Relaxed structures: TiMoSe2

In TiMoSe2, every Mo atom was replaced by Cr or W. Each began in the structure of TiMoSe2, and the atoms and the lattice relaxed within its symmetry.

TiCrSe2 (P-3m1), spin-polarized, relaxed in PBE (VASP):
{"group": "P-3m1", "cell": {"a": 3.672, "c": 6.192}, "sites": [["Cr", "1a", 0, 0, 0], ["Se", "2d", "1/3", "2/3", 0.2482], ["Ti", "1b", 0, 0, 0.5]]}

TiCrSe2 (P-3m1), held on the lattice of TiMoSe2, spin-polarized, relaxed in PBE (VASP):
{"group": "P-3m1", "cell": {"a": 3.398, "c": 6.802}, "sites": [["Cr", "1a", 0, 0, 0], ["Se", "2d", "1/3", "2/3", 0.2443], ["Ti", "1b", 0, 0, 0.5]]}
